Relaxed structures: SiC

A uniaxial stress strained SiC along [1-100]. Positive strain is tensile. The atoms and the rest of the lattice relaxed, so that the only stress is the imposed one.

SiC (P3m1), -1.6% uniaxial strain along [1-100], relaxed in r2SCAN (VASP):
{"group": "Cm", "cell": {"a": 5.246, "b": 3.089, "c": 35.27, "beta": 90.0}, "sites": [["C", "2a", 0.1627, 0.5, 0.5537], ["C", "2a", 0.1628, 0.5, 0.125], ["C", "2a", 0.1629, 0.5, 0.982], ["C", "2a", 0.1724, 0.5, 0.3393], ["C", "2a", 0.1724, 0.5, 0.768], ["C", "2a", 0.3263, 0, 0.0537], ["C", "2a", 0.3358, 0, 0.6963], ["C", "2a", 0.3358, 0, 0.2677], ["C", "2a", 0.3358, 0, 0.4107], ["C", "2a", 0.3358, 0, 0.8393], ["C", "2a", 0.4993, 0.5, 0.625], ["C", "2a", 0.4993, 0.5, 0.1964], ["C", "2a", 0.4993, 0.5, 0.482], ["C", "2a", 0.4994, 0.5, 0.9107], ["Si", "2a", 0.0007, 0, 0.4286], ["Si", "2a", 0.0007, 0, 0.8572], ["Si", "2a", 0.1615, 0.5, 0.0715], ["Si", "2a", 0.1642, 0.5, 0.5], ["Si", "2a", 0.1643, 0.5, 0.9286], ["Si", "2a", 0.1709, 0.5, 0.7143], ["Si", "2a", 0.1709, 0.5, 0.2857], ["Si", "2a", 0.3278, 0, 0], ["Si", "2a", 0.3344, 0, 0.6429], ["Si", "2a", 0.3344, 0, 0.2142], ["Si", "2a", 0.3372, 0, 0.3572], ["Si", "2a", 0.3372, 0, 0.7858], ["Si", "2a", 0.4979, 0.5, 0.5715], ["Si", "2a", 0.4979, 0.5, 0.1429]]}

SiC (P3m1), -1.6% uniaxial strain along [1-100], relaxed in PBEsol (VASP):
{"group": "Cm", "cell": {"a": 5.251, "b": 3.093, "c": 35.306, "beta": 90.0}, "sites": [["C", "2a", 0.1623, 0.5, 0.5536], ["C", "2a", 0.1626, 0.5, 0.125], ["C", "2a", 0.1627, 0.5, 0.982], ["C", "2a", 0.1728, 0.5, 0.3393], ["C", "2a", 0.1728, 0.5, 0.768], ["C", "2a", 0.3259, 0, 0.0536], ["C", "2a", 0.3359, 0, 0.6963], ["C", "2a", 0.336, 0, 0.4107], ["C", "2a", 0.336, 0, 0.2677], ["C", "2a", 0.3361, 0, 0.8393], ["C", "2a", 0.4991, 0.5, 0.625], ["C", "2a", 0.4992, 0.5, 0.482], ["C", "2a", 0.4993, 0.5, 0.1963], ["C", "2a", 0.4994, 0.5, 0.9107], ["Si", "2a", 0.0007, 0, 0.4286], ["Si", "2a", 0.0008, 0, 0.8572], ["Si", "2a", 0.1612, 0.5, 0.0715], ["Si", "2a", 0.1639, 0.5, 0.5], ["Si", "2a", 0.1641, 0.5, 0.9286], ["Si", "2a", 0.1712, 0.5, 0.7144], ["Si", "2a", 0.1713, 0.5, 0.2857], ["Si", "2a", 0.3274, 0, 0], ["Si", "2a", 0.3344, 0, 0.6429], ["Si", "2a", 0.3346, 0, 0.2142], ["Si", "2a", 0.3374, 0, 0.3572], ["Si", "2a", 0.3374, 0, 0.7858], ["Si", "2a", 0.4977, 0.5, 0.5715], ["Si", "2a", 0.4979, 0.5, 0.1429]]}

SiC (P3m1), -0.8% uniaxial strain along [1-100], relaxed in r2SCAN (VASP):
{"group": "Cm", "cell": {"a": 5.289, "b": 3.083, "c": 35.253, "beta": 90.0}, "sites": [["C", "2a", 0.1648, 0.5, 0.5537], ["C", "2a", 0.1648, 0.5, 0.125], ["C", "2a", 0.1648, 0.5, 0.982], ["C", "2a", 0.1694, 0.5, 0.3394], ["C", "2a", 0.1694, 0.5, 0.768], ["C", "2a", 0.3299, 0, 0.0537], ["C", "2a", 0.3345, 0, 0.6964], ["C", "2a", 0.3345, 0, 0.2677], ["C", "2a", 0.3345, 0, 0.4107], ["C", "2a", 0.3345, 0, 0.8393], ["C", "2a", 0.4996, 0.5, 0.625], ["C", "2a", 0.4997, 0.5, 0.1964], ["C", "2a", 0.4997, 0.5, 0.482], ["C", "2a", 0.4997, 0.5, 0.9107], ["Si", "2a", 0.0003, 0, 0.4285], ["Si", "2a", 0.0004, 0, 0.8572], ["Si", "2a", 0.1642, 0.5, 0.0715], ["Si", "2a", 0.1655, 0.5, 0.5], ["Si", "2a", 0.1655, 0.5, 0.9285], ["Si", "2a", 0.1687, 0.5, 0.7143], ["Si", "2a", 0.1687, 0.5, 0.2857], ["Si", "2a", 0.3307, 0, 0], ["Si", "2a", 0.3338, 0, 0.6428], ["Si", "2a", 0.3338, 0, 0.2142], ["Si", "2a", 0.3352, 0, 0.3572], ["Si", "2a", 0.3352, 0, 0.7858], ["Si", "2a", 0.499, 0.5, 0.5715], ["Si", "2a", 0.499, 0.5, 0.1428]]}

SiC (P3m1), -0.8% uniaxial strain along [1-100], relaxed in PBEsol (VASP):
{"group": "Cm", "cell": {"a": 5.293, "b": 3.087, "c": 35.284, "beta": 90.0}, "sites": [["C", "2a", 0.1646, 0.5, 0.5537], ["C", "2a", 0.1647, 0.5, 0.125], ["C", "2a", 0.1648, 0.5, 0.982], ["C", "2a", 0.1696, 0.5, 0.3394], ["C", "2a", 0.1696, 0.5, 0.768], ["C", "2a", 0.3297, 0, 0.0537], ["C", "2a", 0.3346, 0, 0.6964], ["C", "2a", 0.3346, 0, 0.2677], ["C", "2a", 0.3346, 0, 0.4107], ["C", "2a", 0.3346, 0, 0.8393], ["C", "2a", 0.4996, 0.5, 0.625], ["C", "2a", 0.4996, 0.5, 0.482], ["C", "2a", 0.4997, 0.5, 0.1964], ["C", "2a", 0.4997, 0.5, 0.9107], ["Si", "2a", 0.0003, 0, 0.4285], ["Si", "2a", 0.0004, 0, 0.8572], ["Si", "2a", 0.1641, 0.5, 0.0715], ["Si", "2a", 0.1653, 0.5, 0.5], ["Si", "2a", 0.1654, 0.5, 0.9285], ["Si", "2a", 0.1688, 0.5, 0.7143], ["Si", "2a", 0.1689, 0.5, 0.2857], ["Si", "2a", 0.3305, 0, 0], ["Si", "2a", 0.3339, 0, 0.6428], ["Si", "2a", 0.3339, 0, 0.2142], ["Si", "2a", 0.3353, 0, 0.3572], ["Si", "2a", 0.3353, 0, 0.7858], ["Si", "2a", 0.4989, 0.5, 0.5715], ["Si", "2a", 0.499, 0.5, 0.1429]]}

SiC (P3m1), +0.8% uniaxial strain along [1-100], relaxed in r2SCAN (VASP):
{"group": "Cm", "cell": {"a": 5.374, "b": 3.073, "c": 35.214, "beta": 90.0}, "sites": [["C", "2a", 0.1636, 0.5, 0.0537], ["C", "2a", 0.1677, 0.5, 0.2678], ["C", "2a", 0.1678, 0.5, 0.6964], ["C", "2a", 0.1678, 0.5, 0.4107], ["C", "2a", 0.1678, 0.5, 0.8394], ["C", "2a", 0.3316, 0, 0.5537], ["C", "2a", 0.3316, 0, 0.125], ["C", "2a", 0.3317, 0, 0.9821], ["C", "2a", 0.3359, 0, 0.3394], ["C", "2a", 0.3359, 0, 0.7681], ["C", "2a", 0.4997, 0.5, 0.625], ["C", "2a", 0.4997, 0.5, 0.1964], ["C", "2a", 0.4997, 0.5, 0.4821], ["C", "2a", 0.4997, 0.5, 0.9107], ["Si", "2a", 0.0003, 0, 0.4285], ["Si", "2a", 0.0004, 0, 0.8571], ["Si", "2a", 0.1642, 0.5, 0], ["Si", "2a", 0.1671, 0.5, 0.6428], ["Si", "2a", 0.1671, 0.5, 0.2142], ["Si", "2a", 0.1684, 0.5, 0.3571], ["Si", "2a", 0.1684, 0.5, 0.7857], ["Si", "2a", 0.331, 0, 0.0714], ["Si", "2a", 0.3323, 0, 0.5], ["Si", "2a", 0.3323, 0, 0.9285], ["Si", "2a", 0.3352, 0, 0.2856], ["Si", "2a", 0.3352, 0, 0.7143], ["Si", "2a", 0.499, 0.5, 0.5714], ["Si", "2a", 0.4991, 0.5, 0.1428]]}

SiC (P3m1), +0.8% uniaxial strain along [1-100], relaxed in PBEsol (VASP):
{"group": "Cm", "cell": {"a": 5.379, "b": 3.076, "c": 35.238, "beta": 90.0}, "sites": [["C", "2a", 0.1633, 0.5, 0.0537], ["C", "2a", 0.1678, 0.5, 0.6964], ["C", "2a", 0.1678, 0.5, 0.2678], ["C", "2a", 0.1678, 0.5, 0.4107], ["C", "2a", 0.1679, 0.5, 0.8394], ["C", "2a", 0.3314, 0, 0.5537], ["C", "2a", 0.3315, 0, 0.125], ["C", "2a", 0.3316, 0, 0.9821], ["C", "2a", 0.336, 0, 0.3394], ["C", "2a", 0.3361, 0, 0.7681], ["C", "2a", 0.4996, 0.5, 0.625], ["C", "2a", 0.4997, 0.5, 0.4821], ["C", "2a", 0.4997, 0.5, 0.1964], ["C", "2a", 0.4997, 0.5, 0.9107], ["Si", "2a", 0.0003, 0, 0.4285], ["Si", "2a", 0.0004, 0, 0.8571], ["Si", "2a", 0.1641, 0.5, 0], ["Si", "2a", 0.1671, 0.5, 0.6428], ["Si", "2a", 0.1672, 0.5, 0.2142], ["Si", "2a", 0.1685, 0.5, 0.3571], ["Si", "2a", 0.1685, 0.5, 0.7857], ["Si", "2a", 0.3309, 0, 0.0714], ["Si", "2a", 0.3321, 0, 0.5], ["Si", "2a", 0.3322, 0, 0.9285], ["Si", "2a", 0.3353, 0, 0.7143], ["Si", "2a", 0.3353, 0, 0.2856], ["Si", "2a", 0.499, 0.5, 0.5714], ["Si", "2a", 0.4991, 0.5, 0.1428]]}

SiC (P3m1), +1.6% uniaxial strain along [1-100], relaxed in r2SCAN (VASP):
{"group": "Cm", "cell": {"a": 5.416, "b": 3.069, "c": 35.194, "beta": 90.0}, "sites": [["C", "2a", 0.1607, 0.5, 0.0538], ["C", "2a", 0.1687, 0.5, 0.6964], ["C", "2a", 0.1688, 0.5, 0.2678], ["C", "2a", 0.1688, 0.5, 0.4108], ["C", "2a", 0.1688, 0.5, 0.8394], ["C", "2a", 0.33, 0, 0.5538], ["C", "2a", 0.3301, 0, 0.1251], ["C", "2a", 0.3301, 0, 0.9821], ["C", "2a", 0.3382, 0, 0.3394], ["C", "2a", 0.3382, 0, 0.7681], ["C", "2a", 0.4994, 0.5, 0.6251], ["C", "2a", 0.4994, 0.5, 0.1964], ["C", "2a", 0.4994, 0.5, 0.4821], ["C", "2a", 0.4995, 0.5, 0.9108], ["Si", "2a", 0.0007, 0, 0.4285], ["Si", "2a", 0.0007, 0, 0.8571], ["Si", "2a", 0.162, 0.5, 0.9999], ["Si", "2a", 0.1675, 0.5, 0.6428], ["Si", "2a", 0.1675, 0.5, 0.2141], ["Si", "2a", 0.17, 0.5, 0.3571], ["Si", "2a", 0.17, 0.5, 0.7857], ["Si", "2a", 0.3288, 0, 0.0714], ["Si", "2a", 0.3313, 0, 0.4999], ["Si", "2a", 0.3314, 0, 0.9284], ["Si", "2a", 0.3369, 0, 0.7143], ["Si", "2a", 0.3369, 0, 0.2856], ["Si", "2a", 0.4981, 0.5, 0.5714], ["Si", "2a", 0.4982, 0.5, 0.1428]]}

SiC (P3m1), +1.6% uniaxial strain along [1-100], relaxed in PBEsol (VASP):
{"group": "Cm", "cell": {"a": 5.422, "b": 3.071, "c": 35.214, "beta": 90.0}, "sites": [["C", "2a", 0.1603, 0.5, 0.9462], ["C", "2a", 0.1688, 0.5, 0.3036], ["C", "2a", 0.1689, 0.5, 0.7322], ["C", "2a", 0.1689, 0.5, 0.5892], ["C", "2a", 0.169, 0.5, 0.1606], ["C", "2a", 0.3296, 0, 0.4462], ["C", "2a", 0.3299, 0, 0.8749], ["C", "2a", 0.33, 0, 0.0179], ["C", "2a", 0.3386, 0, 0.6605], ["C", "2a", 0.3386, 0, 0.2319], ["C", "2a", 0.4993, 0.5, 0.3749], ["C", "2a", 0.4993, 0.5, 0.5179], ["C", "2a", 0.4994, 0.5, 0.8035], ["C", "2a", 0.4995, 0.5, 0.0892], ["Si", "2a", 0.0006, 0, 0.5716], ["Si", "2a", 0.0007, 0, 0.1429], ["Si", "2a", 0.1617, 0.5, 0.0001], ["Si", "2a", 0.1676, 0.5, 0.3572], ["Si", "2a", 0.1677, 0.5, 0.7859], ["Si", "2a", 0.1702, 0.5, 0.6429], ["Si", "2a", 0.1702, 0.5, 0.2143], ["Si", "2a", 0.3286, 0, 0.9286], ["Si", "2a", 0.331, 0, 0.5001], ["Si", "2a", 0.3312, 0, 0.0716], ["Si", "2a", 0.3371, 0, 0.2858], ["Si", "2a", 0.3372, 0, 0.7144], ["Si", "2a", 0.498, 0.5, 0.4286], ["Si", "2a", 0.4982, 0.5, 0.8572]]}

SiC (P3m1), +1.6% uniaxial strain along [1-100], other dimensions held, relaxed in r2SCAN (VASP):
{"group": "Cm", "cell": {"a": 5.416, "b": 3.078, "c": 35.234, "beta": 90.0}, "sites": [["C", "2a", 0.1616, 0.5, 0.9462], ["C", "2a", 0.1684, 0.5, 0.7322], ["C", "2a", 0.1684, 0.5, 0.3036], ["C", "2a", 0.1685, 0.5, 0.5892], ["C", "2a", 0.1685, 0.5, 0.1606], ["C", "2a", 0.3305, 0, 0.4462], ["C", "2a", 0.3306, 0, 0.8749], ["C", "2a", 0.3306, 0, 0.0179], ["C", "2a", 0.3374, 0, 0.6606], ["C", "2a", 0.3375, 0, 0.2319], ["C", "2a", 0.4994, 0.5, 0.8036], ["C", "2a", 0.4995, 0.5, 0.3749], ["C", "2a", 0.4995, 0.5, 0.5179], ["C", "2a", 0.4996, 0.5, 0.0892], ["Si", "2a", 0.0006, 0, 0.5716], ["Si", "2a", 0.0006, 0, 0.1429], ["Si", "2a", 0.1628, 0.5, 0.0001], ["Si", "2a", 0.1673, 0.5, 0.7859], ["Si", "2a", 0.1673, 0.5, 0.3572], ["Si", "2a", 0.1695, 0.5, 0.6429], ["Si", "2a", 0.1695, 0.5, 0.2143], ["Si", "2a", 0.3295, 0, 0.9286], ["Si", "2a", 0.3316, 0, 0.5001], ["Si", "2a", 0.3317, 0, 0.0716], ["Si", "2a", 0.3363, 0, 0.7144], ["Si", "2a", 0.3363, 0, 0.2857], ["Si", "2a", 0.4984, 0.5, 0.4286], ["Si", "2a", 0.4984, 0.5, 0.8572]]}

SiC (P3m1), +1.6% uniaxial strain along [1-100], other dimensions held, relaxed in PBEsol (VASP):
{"group": "Cm", "cell": {"a": 5.422, "b": 3.081, "c": 35.262, "beta": 90.0}, "sites": [["C", "2a", 0.1615, 0.5, 0.9462], ["C", "2a", 0.1684, 0.5, 0.3036], ["C", "2a", 0.1685, 0.5, 0.5892], ["C", "2a", 0.1685, 0.5, 0.7322], ["C", "2a", 0.1686, 0.5, 0.1606], ["C", "2a", 0.3303, 0, 0.4462], ["C", "2a", 0.3306, 0, 0.8749], ["C", "2a", 0.3306, 0, 0.0179], ["C", "2a", 0.3376, 0, 0.6605], ["C", "2a", 0.3376, 0, 0.2319], ["C", "2a", 0.4994, 0.5, 0.3749], ["C", "2a", 0.4994, 0.5, 0.5179], ["C", "2a", 0.4995, 0.5, 0.8035], ["C", "2a", 0.4996, 0.5, 0.0892], ["Si", "2a", 0.0005, 0, 0.5716], ["Si", "2a", 0.0006, 0, 0.1429], ["Si", "2a", 0.1626, 0.5, 0.0001], ["Si", "2a", 0.1674, 0.5, 0.3572], ["Si", "2a", 0.1675, 0.5, 0.7859], ["Si", "2a", 0.1695, 0.5, 0.6429], ["Si", "2a", 0.1695, 0.5, 0.2143], ["Si", "2a", 0.3295, 0, 0.9286], ["Si", "2a", 0.3314, 0, 0.5001], ["Si", "2a", 0.3316, 0, 0.0716], ["Si", "2a", 0.3364, 0, 0.2858], ["Si", "2a", 0.3365, 0, 0.7144], ["Si", "2a", 0.4983, 0.5, 0.4286], ["Si", "2a", 0.4985, 0.5, 0.8572]]}
